Relaxed structures: La4AsP2Se

In La4AsP2Se, every As atom was replaced by V or Sb. Each began in the structure of La4AsP2Se, and the atoms and the lattice relaxed within its symmetry.

La4AsP2Se (P2/m), relaxed in PBEsol:
{"group": "P2/m", "cell": {"a": 7.363, "b": 4.253, "c": 7.389, "beta": 109.39}, "sites": [["As", "1a", 0, 0, 0], ["La", "2m", 0.2434, 0, 0.7389], ["La", "2n", 0.2502, 0.5, 0.2581], ["P", "1f", 0, 0.5, 0.5], ["P", "1g", 0.5, 0, 0.5], ["Se", "1e", 0.5, 0.5, 0]]}

La4AsP2Se (P2/m), relaxed in HSE06:
{"group": "P2/m", "cell": {"a": 7.438, "b": 4.296, "c": 7.463, "beta": 109.3}, "sites": [["As", "1a", 0, 0, 0], ["La", "2m", 0.2422, 0, 0.7379], ["La", "2n", 0.2497, 0.5, 0.2583], ["P", "1f", 0, 0.5, 0.5], ["P", "1g", 0.5, 0, 0.5], ["Se", "1e", 0.5, 0.5, 0]]}

La4VP2Se (P2/m), spin-polarized, not the ground state, relaxed in PBEsol:
{"group": "P2/m", "cell": {"a": 7.431, "b": 4.158, "c": 7.436, "beta": 107.55}, "sites": [["La", "2m", 0.2637, 0, 0.7571], ["La", "2n", 0.271, 0.5, 0.2636], ["P", "1e", 0.5, 0.5, 0], ["P", "1g", 0.5, 0, 0.5], ["Se", "1f", 0, 0.5, 0.5], ["V", "1a", 0, 0, 0]]}

La4VP2Se (P2/m), spin-polarized, not the ground state, relaxed in HSE06:
{"group": "P2/m", "cell": {"a": 7.518, "b": 4.231, "c": 7.542, "beta": 106.9}, "sites": [["La", "2m", 0.2402, 0, 0.7333], ["La", "2n", 0.2698, 0.5, 0.2771], ["P", "1f", 0, 0.5, 0.5], ["P", "1g", 0.5, 0, 0.5], ["Se", "1e", 0.5, 0.5, 0], ["V", "1a", 0, 0, 0]]}

La4SbP2Se (P2/m), relaxed in PBEsol:
{"group": "P2/m", "cell": {"a": 7.448, "b": 4.306, "c": 7.536, "beta": 109.28}, "sites": [["La", "2m", 0.2478, 0, 0.7328], ["La", "2n", 0.2602, 0.5, 0.2687], ["P", "1f", 0, 0.5, 0.5], ["P", "1g", 0.5, 0, 0.5], ["Sb", "1a", 0, 0, 0], ["Se", "1e", 0.5, 0.5, 0]]}

La4SbP2Se (P2/m), relaxed in HSE06:
{"group": "P2/m", "cell": {"a": 7.528, "b": 4.352, "c": 7.611, "beta": 109.2}, "sites": [["La", "2m", 0.2462, 0, 0.732], ["La", "2n", 0.2593, 0.5, 0.2685], ["P", "1f", 0, 0.5, 0.5], ["P", "1g", 0.5, 0, 0.5], ["Sb", "1a", 0, 0, 0], ["Se", "1e", 0.5, 0.5, 0]]}

La4SbP2Se (P2/m), held on the lattice of La4AsP2Se, relaxed in r2SCAN:
{"group": "P2/m", "cell": {"a": 7.469, "b": 4.315, "c": 7.495, "beta": 109.38}, "sites": [["La", "2m", 0.2475, 0, 0.7329], ["La", "2n", 0.2598, 0.5, 0.2682], ["P", "1f", 0, 0.5, 0.5], ["P", "1g", 0.5, 0, 0.5], ["Sb", "1a", 0, 0, 0], ["Se", "1e", 0.5, 0.5, 0]]}

La4SbP2Se (P2/m), held on the lattice of La4AsP2Se, relaxed in PBEsol:
{"group": "P2/m", "cell": {"a": 7.363, "b": 4.253, "c": 7.389, "beta": 109.39}, "sites": [["La", "2m", 0.2486, 0, 0.7336], ["La", "2n", 0.2607, 0.5, 0.2683], ["P", "1f", 0, 0.5, 0.5], ["P", "1g", 0.5, 0, 0.5], ["Sb", "1a", 0, 0, 0], ["Se", "1e", 0.5, 0.5, 0]]}

La4SbP2Se (P2/m), held on the lattice of La4AsP2Se, relaxed in HSE06:
{"group": "P2/m", "cell": {"a": 7.438, "b": 4.296, "c": 7.462, "beta": 109.31}, "sites": [["La", "2m", 0.2471, 0, 0.7328], ["La", "2n", 0.2597, 0.5, 0.2681], ["P", "1f", 0, 0.5, 0.5], ["P", "1g", 0.5, 0, 0.5], ["Sb", "1a", 0, 0, 0], ["Se", "1e", 0.5, 0.5, 0]]}
